Relaxed structures: ZrTa2Si2

Films of ZrTa2Si2 were cut with (100) or (101) faces. Each has the bulk's composition, and bare surfaces. Indices refer to the conventional cell of the ordered crystal (P4/mbm). The in-plane lattice was held at the bulk's, and all atoms relaxed.

The (100) surface of ZrTa2Si2 (P4/mbm), 10.3 Å film, relaxed in r2SCAN:
15
Lattice="6.8775 0 0 0 3.4851 0 0 0 22.1751" pbc="T T F"
Ta 5.676 1.743 6.729
Si 0.78 0 6.775
Zr 3.415 0 7.544
Si 5.987 0 8.552
Ta 1.113 1.743 8.868
Ta 4.591 1.743 9.932
Si 2.598 0 10.191
Zr 0 0 11.088
Si 4.28 0 11.984
Ta 2.287 1.743 12.243
Ta 5.765 1.743 13.307
Si 0.891 0 13.623
Zr 3.463 0 14.631
Si 6.098 0 15.4
Ta 1.201 1.743 15.446

The (100) surface of ZrTa2Si2 (P4/mbm), 10.3 Å film, relaxed in PBEsol:
15
Lattice="6.8504 0 0 0 3.4603 0 0 0 22.1751" pbc="T T F"
Ta 5.628 1.73 6.747
Si 0.771 0 6.777
Zr 3.395 0 7.574
Si 5.96 0 8.566
Ta 1.11 1.73 8.873
Ta 4.571 1.73 9.937
Si 2.581 0 10.192
Zr 0 0 11.088
Si 4.269 0 11.984
Ta 2.279 1.73 12.238
Ta 5.741 1.73 13.302
Si 0.89 0 13.609
Zr 3.456 0 14.601
Si 6.079 0 15.398
Ta 1.223 1.73 15.428

The (101) surface of ZrTa2Si2 (P4/mbm), 9.3 Å film, relaxed in r2SCAN:
30
Lattice="6.8775 0 0 0 7.7101 0 0 0 21.7697" pbc="T T F"
Si 2.596 5.223 6.627
Ta 5.656 1.388 6.74
Zr 0.015 6.118 6.983
Si 4.291 6.887 7.23
Ta 1.085 3.387 7.691
Si 0.877 0.748 8.049
Ta 4.64 4.292 8.035
Zr 3.455 1.493 8.534
Si 6.031 2.264 9.032
Ta 2.266 6.441 9.05
Ta 5.717 7.369 9.588
Si 2.599 3.816 9.708
Zr 0.007 4.589 10.124
Si 4.297 5.34 10.471
Ta 1.174 1.738 10.633
Ta 4.613 2.774 11.137
Si 0.858 6.882 11.299
Zr 3.446 7.634 11.645
Si 6.037 0.696 12.062
Ta 2.278 4.853 12.181
Si 2.592 2.249 12.737
Ta 5.704 5.781 12.719
Zr 0.016 3.019 13.236
Ta 1.201 0.22 13.735
Si 4.316 3.765 13.721
Ta 4.524 1.125 14.079
Si 0.852 5.336 14.54
Zr 3.454 6.105 14.787
Ta 2.217 3.124 15.03
Si 6.034 6.999 15.143

The (101) surface of ZrTa2Si2 (P4/mbm), 9.3 Å film, relaxed in PBEsol:
30
Lattice="6.8504 0 0 0 7.6747 0 0 0 21.7697" pbc="T T F"
Si 2.578 5.188 6.658
Ta 5.634 1.347 6.768
Zr 0.005 6.081 7.012
Si 4.266 6.851 7.267
Ta 1.073 3.368 7.713
Si 0.889 0.732 8.049
Ta 4.631 4.275 8.066
Zr 3.441 1.489 8.544
Si 6.003 2.248 9.048
Ta 2.258 6.41 9.072
Ta 5.695 7.328 9.59
Si 2.587 3.793 9.717
Zr 0.009 4.563 10.131
Si 4.283 5.32 10.48
Ta 1.175 1.727 10.627
Ta 4.6 2.764 11.143
Si 0.858 6.846 11.29
Zr 3.434 7.603 11.639
Si 6.012 0.698 12.053
Ta 2.27 4.838 12.18
Si 2.578 2.244 12.722
Ta 5.683 5.756 12.698
Zr 0.016 3.003 13.226
Ta 1.206 0.216 13.703
Si 4.314 3.76 13.721
Ta 4.498 1.124 14.057
Si 0.84 5.315 14.502
Zr 3.431 6.085 14.758
Ta 2.209 3.144 15.002
Si 6.003 6.978 15.112
